Relaxed structures: LiZrSe2

Films of LiZrSe2 were cut with (10-10) or (11-20) faces. Each has the bulk's composition, and bare surfaces. The in-plane lattice was held at the bulk's, and all atoms relaxed.

LiZrSe2 (P-3m1), relaxed in r2SCAN:
{"group": "P-3m1", "cell": {"a": 3.743, "c": 6.667}, "sites": [["Li", "1a", 0, 0, 0], ["Se", "2d", "1/3", "2/3", 0.2495], ["Zr", "1b", 0, 0, 0.5]]}

LiZrSe2 (P-3m1), relaxed in PBEsol:
{"group": "P-3m1", "cell": {"a": 3.678, "c": 6.613}, "sites": [["Li", "1a", 0, 0, 0], ["Se", "2d", "1/3", "2/3", 0.246], ["Zr", "1b", 0, 0, 0.5]]}

The (10-10) surface of LiZrSe2 (P-3m1), 9.6 Å film, relaxed in r2SCAN:
12
Lattice="3.7434 0 0 0 6.6669 0 0 0 21.493" pbc="T T F"
Se 0 1.868 6.436
Li 1.872 0.119 7.45
Zr 1.872 3.166 7.819
Se 0 5.035 8.443
Se 1.872 1.57 9.819
Li 0 0 10.746
Zr 0 3.333 10.746
Se 1.872 5.097 11.674
Se 0 1.632 13.05
Zr 1.872 3.501 13.674
Li 1.872 6.548 14.043
Se 0 4.799 15.057

The (10-10) surface of LiZrSe2 (P-3m1), 9.6 Å film, relaxed in PBEsol:
12
Lattice="3.6776 0 0 0 6.6133 0 0 0 21.493" pbc="T T F"
Se 0 1.86 6.478
Li 1.839 0.14 7.487
Zr 1.839 3.16 7.866
Se 0 5.024 8.5
Se 1.839 1.54 9.825
Li 0 0 10.746
Zr 0 3.307 10.746
Se 1.839 5.074 11.668
Se 0 1.59 12.993
Zr 1.839 3.454 13.627
Li 1.839 6.473 14.006
Se 0 4.753 15.015

The (11-20) surface of LiZrSe2 (P-3m1), 11.0 Å film, relaxed in r2SCAN:
24
Lattice="6.6669 0 0 0 6.4838 0 0 0 22.1939" pbc="T T F"
Se 4.795 1.258 6.204
Se 1.872 5.226 6.204
Li 0 3.242 6.695
Zr 3.333 3.242 6.982
Li 0 0 7.624
Zr 3.333 0 8.213
Se 1.497 2.018 8.368
Se 5.169 4.466 8.368
Se 4.945 1.06 10.129
Zr 3.333 3.242 10.054
Se 1.722 5.424 10.129
Li 0 3.242 10.343
Li 0 0 11.851
Zr 3.333 0 12.14
Se 1.722 2.182 12.065
Se 4.945 4.302 12.065
Se 5.169 1.224 13.826
Se 1.497 5.26 13.826
Zr 3.333 3.242 13.981
Li 0 3.242 14.57
Zr 3.333 0 15.212
Li 0 0 15.499
Se 1.872 1.984 15.99
Se 4.795 4.5 15.99

The (11-20) surface of LiZrSe2 (P-3m1), 11.0 Å film, relaxed in PBEsol:
24
Lattice="6.6133 0 0 0 6.3697 0 0 0 22.1939" pbc="T T F"
Se 4.746 1.22 6.294
Se 1.867 5.15 6.294
Li 0 3.185 6.756
Zr 3.307 3.185 7.043
Li 0 0 7.748
Zr 3.307 0 8.455
Se 1.522 2.026 8.465
Se 5.091 4.343 8.465
Se 5.023 1.082 10.134
Se 1.591 5.288 10.134
Li 0 3.185 10.323
Zr 3.307 3.185 10.272
Li 0 0 11.871
Zr 3.307 0 11.922
Se 1.591 2.103 12.06
Se 5.023 4.267 12.06
Se 5.091 1.159 13.729
Zr 3.307 3.185 13.739
Se 1.522 5.211 13.729
Li 0 3.185 14.446
Zr 3.307 0 15.151
Li 0 0 15.438
Se 1.867 1.965 15.9
Se 4.746 4.405 15.9
